Relaxed structures: ScNbPd6

In ScNbPd6, one Pd atom in 24 (next to 4 Nb and 8 Pd) was replaced by Ni, Pt or Au. All runs used one cell of 32 atoms, in which the atoms and the lattice relaxed.

ScNbPd6 (P4/mmm), relaxed in N12 (VASP):
{"group": "P4/mmm", "cell": {"a": 3.936, "c": 7.904}, "sites": [["Nb", "1b", 0, 0, 0.5], ["Pd", "1c", 0.5, 0.5, 0], ["Pd", "1d", 0.5, 0.5, 0.5], ["Pd", "4i", 0, 0.5, 0.2562], ["Sc", "1a", 0, 0, 0]]}

ScNbPd6 (P4/mmm), relaxed in r2SCAN+rVV10 (our DFT code):
{"group": "P4/mmm", "cell": {"a": 3.931, "c": 7.9}, "sites": [["Nb", "1b", 0, 0, 0.5], ["Pd", "1c", 0.5, 0.5, 0], ["Pd", "1d", 0.5, 0.5, 0.5], ["Pd", "4i", 0, 0.5, 0.2562], ["Sc", "1a", 0, 0, 0]]}

ScNbPd6 (P4/mmm), relaxed in HSE06 (our DFT code):
{"group": "P4/mmm", "cell": {"a": 3.939, "c": 7.932}, "sites": [["Nb", "1b", 0, 0, 0.5], ["Pd", "1c", 0.5, 0.5, 0], ["Pd", "1d", 0.5, 0.5, 0.5], ["Pd", "4i", 0, 0.5, 0.2576], ["Sc", "1a", 0, 0, 0]]}

Ni substituting for Pd (next to 4 Nb and 8 Pd) in ScNbPd6 (P4/mmm), 1 in 24, relaxed in r2SCAN (our DFT code):
{"group": "I4/mmm", "cell": {"a": 7.867, "c": 15.84}, "sites": [["Nb", "8h", 0.2464, 0.2464, 0.5], ["Ni", "2b", 0, 0, 0.5], ["Pd", "2a", 0, 0, 0], ["Pd", "4c", 0, 0.5, 0], ["Pd", "4d", 0, 0.5, 0.25], ["Pd", "4e", 0, 0, 0.2502], ["Pd", "16n", 0, 0.2471, 0.38], ["Pd", "16n", 0, 0.2504, 0.1218], ["Sc", "8f", 0.25, 0.25, 0.25]]}

Ni substituting for Pd (next to 4 Nb and 8 Pd) in ScNbPd6 (P4/mmm), 1 in 24, relaxed in PBEsol (our DFT code):
{"group": "I4/mmm", "cell": {"a": 7.815, "c": 15.717}, "sites": [["Nb", "8h", 0.2467, 0.2467, 0.5], ["Ni", "2b", 0, 0, 0.5], ["Pd", "2a", 0, 0, 0], ["Pd", "4c", 0, 0.5, 0], ["Pd", "4d", 0, 0.5, 0.25], ["Pd", "4e", 0, 0, 0.2502], ["Pd", "16n", 0, 0.2472, 0.3799], ["Pd", "16n", 0, 0.2504, 0.1219], ["Sc", "8f", 0.25, 0.25, 0.25]]}

Ni substituting for Pd (next to 4 Nb and 8 Pd) in ScNbPd6 (P4/mmm), 1 in 24, relaxed in N12 (VASP):
{"group": "I4/mmm", "cell": {"a": 7.847, "c": 15.778}, "sites": [["Nb", "8h", 0.2467, 0.2467, 0.5], ["Ni", "2b", 0, 0, 0.5], ["Pd", "2a", 0, 0, 0], ["Pd", "4c", 0, 0.5, 0], ["Pd", "4d", 0, 0.5, 0.25], ["Pd", "4e", 0, 0, 0.2502], ["Pd", "16n", 0, 0.2472, 0.3799], ["Pd", "16n", 0, 0.2503, 0.1221], ["Sc", "8f", 0.25, 0.25, 0.25]]}

Ni substituting for Pd (next to 4 Nb and 8 Pd) in ScNbPd6 (P4/mmm), 1 in 24, relaxed in r2SCAN+rVV10 (our DFT code):
{"group": "I4/mmm", "cell": {"a": 7.838, "c": 15.773}, "sites": [["Nb", "8h", 0.2464, 0.2464, 0.5], ["Ni", "2b", 0, 0, 0.5], ["Pd", "2a", 0, 0, 0], ["Pd", "4c", 0, 0.5, 0], ["Pd", "4d", 0, 0.5, 0.25], ["Pd", "4e", 0, 0, 0.2501], ["Pd", "16n", 0, 0.2471, 0.3798], ["Pd", "16n", 0, 0.2504, 0.122], ["Sc", "8f", 0.25, 0.25, 0.25]]}

Ni substituting for Pd (next to 4 Nb and 8 Pd) in ScNbPd6 (P4/mmm), 1 in 24, relaxed in HSE06 (our DFT code):
{"group": "I4/mmm", "cell": {"a": 7.854, "c": 15.829}, "sites": [["Nb", "8h", 0.2465, 0.2465, 0.5], ["Ni", "2b", 0, 0, 0.5], ["Pd", "2a", 0, 0, 0], ["Pd", "4c", 0, 0.5, 0], ["Pd", "4d", 0, 0.5, 0.25], ["Pd", "4e", 0, 0, 0.2504], ["Pd", "16n", 0, 0.2471, 0.3807], ["Pd", "16n", 0, 0.2504, 0.1214], ["Sc", "8f", 0.25, 0.25, 0.25]]}

Pt substituting for Pd (next to 4 Nb and 8 Pd) in ScNbPd6 (P4/mmm), 1 in 24, relaxed in r2SCAN (our DFT code):
{"group": "I4/mmm", "cell": {"a": 7.888, "c": 15.898}, "sites": [["Nb", "8h", 0.249, 0.249, 0.5], ["Pd", "2a", 0, 0, 0], ["Pd", "4c", 0, 0.5, 0], ["Pd", "4d", 0, 0.5, 0.25], ["Pd", "4e", 0, 0, 0.2491], ["Pd", "16n", 0, 0.25, 0.1215], ["Pd", "16n", 0, 0.2503, 0.3776], ["Pt", "2b", 0, 0, 0.5], ["Sc", "8f", 0.25, 0.25, 0.25]]}

Pt substituting for Pd (next to 4 Nb and 8 Pd) in ScNbPd6 (P4/mmm), 1 in 24, relaxed in PBEsol (our DFT code):
{"group": "I4/mmm", "cell": {"a": 7.838, "c": 15.773}, "sites": [["Nb", "8h", 0.2493, 0.2493, 0.5], ["Pd", "2a", 0, 0, 0], ["Pd", "4c", 0, 0.5, 0], ["Pd", "4d", 0, 0.5, 0.25], ["Pd", "4e", 0, 0, 0.2493], ["Pd", "16n", 0, 0.25, 0.1216], ["Pd", "16n", 0, 0.2503, 0.3777], ["Pt", "2b", 0, 0, 0.5], ["Sc", "8f", 0.25, 0.25, 0.25]]}

Pt substituting for Pd (next to 4 Nb and 8 Pd) in ScNbPd6 (P4/mmm), 1 in 24, relaxed in N12 (VASP):
{"group": "I4/mmm", "cell": {"a": 7.867, "c": 15.838}, "sites": [["Nb", "8h", 0.2489, 0.2489, 0.5], ["Pd", "2a", 0, 0, 0], ["Pd", "4c", 0, 0.5, 0], ["Pd", "4d", 0, 0.5, 0.25], ["Pd", "4e", 0, 0, 0.2492], ["Pd", "16n", 0, 0.25, 0.1217], ["Pd", "16n", 0, 0.2502, 0.3775], ["Pt", "2b", 0, 0, 0.5], ["Sc", "8f", 0.25, 0.25, 0.25]]}

Pt substituting for Pd (next to 4 Nb and 8 Pd) in ScNbPd6 (P4/mmm), 1 in 24, relaxed in r2SCAN+rVV10 (our DFT code):
{"group": "I4/mmm", "cell": {"a": 7.859, "c": 15.831}, "sites": [["Nb", "8h", 0.2491, 0.2491, 0.5], ["Pd", "2a", 0, 0, 0], ["Pd", "4c", 0, 0.5, 0], ["Pd", "4d", 0, 0.5, 0.25], ["Pd", "4e", 0, 0, 0.2492], ["Pd", "16n", 0, 0.25, 0.1217], ["Pd", "16n", 0, 0.2503, 0.3774], ["Pt", "2b", 0, 0, 0.5], ["Sc", "8f", 0.25, 0.25, 0.25]]}

Pt substituting for Pd (next to 4 Nb and 8 Pd) in ScNbPd6 (P4/mmm), 1 in 24, relaxed in HSE06 (our DFT code):
{"group": "I4/mmm", "cell": {"a": 7.873, "c": 15.892}, "sites": [["Nb", "8h", 0.2488, 0.2488, 0.5], ["Pd", "2a", 0, 0, 0], ["Pd", "4c", 0, 0.5, 0], ["Pd", "4d", 0, 0.5, 0.25], ["Pd", "4e", 0, 0, 0.2491], ["Pd", "16n", 0, 0.25, 0.1211], ["Pd", "16n", 0, 0.2502, 0.3781], ["Pt", "2b", 0, 0, 0.5], ["Sc", "8f", 0.25, 0.25, 0.25]]}

Au substituting for Pd (next to 4 Nb and 8 Pd) in ScNbPd6 (P4/mmm), 1 in 24, relaxed in r2SCAN (our DFT code):
{"group": "I4/mmm", "cell": {"a": 7.913, "c": 15.876}, "sites": [["Au", "2b", 0, 0, 0.5], ["Nb", "8h", 0.2459, 0.2459, 0], ["Pd", "2a", 0, 0, 0], ["Pd", "4c", 0, 0.5, 0], ["Pd", "4d", 0, 0.5, 0.25], ["Pd", "4e", 0, 0, 0.25], ["Pd", "16n", 0, 0.2502, 0.1223], ["Pd", "16n", 0, 0.2512, 0.3775], ["Sc", "8f", 0.25, 0.25, 0.25]]}

Au substituting for Pd (next to 4 Nb and 8 Pd) in ScNbPd6 (P4/mmm), 1 in 24, relaxed in PBEsol (our DFT code):
{"group": "I4/mmm", "cell": {"a": 7.862, "c": 15.747}, "sites": [["Au", "2b", 0, 0, 0.5], ["Nb", "8h", 0.246, 0.246, 0], ["Pd", "2a", 0, 0, 0], ["Pd", "4c", 0, 0.5, 0], ["Pd", "4d", 0, 0.5, 0.25], ["Pd", "4e", 0, 0, 0.2502], ["Pd", "16n", 0, 0.2501, 0.1223], ["Pd", "16n", 0, 0.2512, 0.3776], ["Sc", "8f", 0.25, 0.25, 0.25]]}

Au substituting for Pd (next to 4 Nb and 8 Pd) in ScNbPd6 (P4/mmm), 1 in 24, relaxed in N12 (VASP):
{"group": "I4/mmm", "cell": {"a": 7.894, "c": 15.812}, "sites": [["Au", "2b", 0, 0, 0.5], ["Nb", "8h", 0.2459, 0.2459, 0], ["Pd", "2a", 0, 0, 0], ["Pd", "4c", 0, 0.5, 0], ["Pd", "4d", 0, 0.5, 0.25], ["Pd", "4e", 0, 0, 0.2501], ["Pd", "16n", 0, 0.2501, 0.1224], ["Pd", "16n", 0, 0.2512, 0.3775], ["Sc", "8f", 0.25, 0.25, 0.25]]}

Au substituting for Pd (next to 4 Nb and 8 Pd) in ScNbPd6 (P4/mmm), 1 in 24, relaxed in r2SCAN+rVV10 (our DFT code):
{"group": "I4/mmm", "cell": {"a": 7.883, "c": 15.807}, "sites": [["Au", "2b", 0, 0, 0.5], ["Nb", "8h", 0.246, 0.246, 0], ["Pd", "2a", 0, 0, 0], ["Pd", "4c", 0, 0.5, 0], ["Pd", "4d", 0, 0.5, 0.25], ["Pd", "4e", 0, 0, 0.2501], ["Pd", "16n", 0, 0.2501, 0.1224], ["Pd", "16n", 0, 0.2512, 0.3774], ["Sc", "8f", 0.25, 0.25, 0.25]]}

Au substituting for Pd (next to 4 Nb and 8 Pd) in ScNbPd6 (P4/mmm), 1 in 24, relaxed in HSE06 (our DFT code):
{"group": "I4/mmm", "cell": {"a": 7.897, "c": 15.88}, "sites": [["Au", "2b", 0, 0, 0.5], ["Nb", "8h", 0.2455, 0.2455, 0], ["Pd", "2a", 0, 0, 0], ["Pd", "4c", 0, 0.5, 0], ["Pd", "4d", 0, 0.5, 0.25], ["Pd", "4e", 0, 0, 0.25], ["Pd", "16n", 0, 0.2502, 0.1218], ["Pd", "16n", 0, 0.251, 0.3779], ["Sc", "8f", 0.25, 0.25, 0.25]]}
